La2LuSnN (P4/mmm)

La2LuSnN was modelled from La2YSnN (P4/mmm) by replacing Y by Lu.

How was it computed?
Our DFT code relaxed the cell in r2SCAN, with our DFT code's soft PAW datasets, plane waves to 500 eV, Gaussian smearing of 0.1 eV. A copy was also relaxed with PBEsol (our DFT code).

Computing times, on virtual CPUs of a shared AMD EPYC server
Method | k-points | One run
r2SCAN (our DFT code) | 8×8×9 | 47 s on 1 CPU
r2SCAN (VASP) | 8×8×9 | not given
PBEsol (our DFT code) | 8×8×9 | 35 s on 1 CPU
SCAN (VASP) | 8×8×9 | not given
TM (VASP) | 8×8×9 | not given
HSE06 (our DFT code) | 7×7×7 | 46 s on 4 CPUs
One run is the wall time to compute the 5-atom cell from scratch, at fixed geometry with those k-points, plus any analysis of its bands, orbitals and charges, which differs between methods.

A machine-learned potential finds that this structure, once disturbed, distorts and gains at least 6 meV per atom. The plasma energy is the unscreened one, from the bands' slopes on the Fermi surface, which was sampled on a fine grid of its own, and not on the k-mesh. It is not the plasmon's energy, which is shifted by transitions between bands. Among metals that have been measured, Drude fits to optical data mostly come within 10% of such values for simple and noble metals. They are up to about 40% lower for transition metals and their compounds, and lower still for strongly correlated ones. The mean over directions is a root mean square. The product ρλ of resistivity and mean free path follows from the Fermi surface alone, which was sampled on a fine grid of its own, and not on the k-mesh. It assumes one mean free path λ for all electrons, and gives neither ρ nor λ by itself. The smaller it is, the less resistivity a thin film's or wire's surfaces add. As a guide to real films it is rough: among metals that have been measured, fits to resistivity against thickness match it for some, and are larger for most, at times tenfold. The mean over directions is a harmonic one.

Where are the atoms?
{"space_group": "P4/mmm (No. 123)", "abc_angstrom": [5.184, 5.184, 4.628], "angles": [90, 90, 90], "sites": [["N", "1b", 0, 0, 0.5], ["Lu", "1a", 0, 0, 0], ["Sn", "1c", 0.5, 0.5, 0], ["La", "2e", 0, 0.5, 0.5]]}

What is known of its stability?
At 0 K, PBEsol finds no imaginary vibration at the zone centre, though the machine-learned potential PET-OMAD-S finds it unstable, with imaginary vibration in a supercell of 40 atoms (down to 40i cm⁻¹).

What does the calculation predict?
Property | r2SCAN | PBEsol
Formation energy (eV/atom) | −1.099 | −1.038
Volume per atom (Å³) | 24.87 | 23.94
Drude plasma energy (mean over directions), in eV | 3.87 | 3.90
Resistivity times mean free path, ρλ (mean over directions), in 10⁻¹⁶ Ω m² | 14.2 | 13.9

It has no band gap in r2SCAN, and the states at the Fermi level are mainly La d and Lu d. It has none in HSE06 either.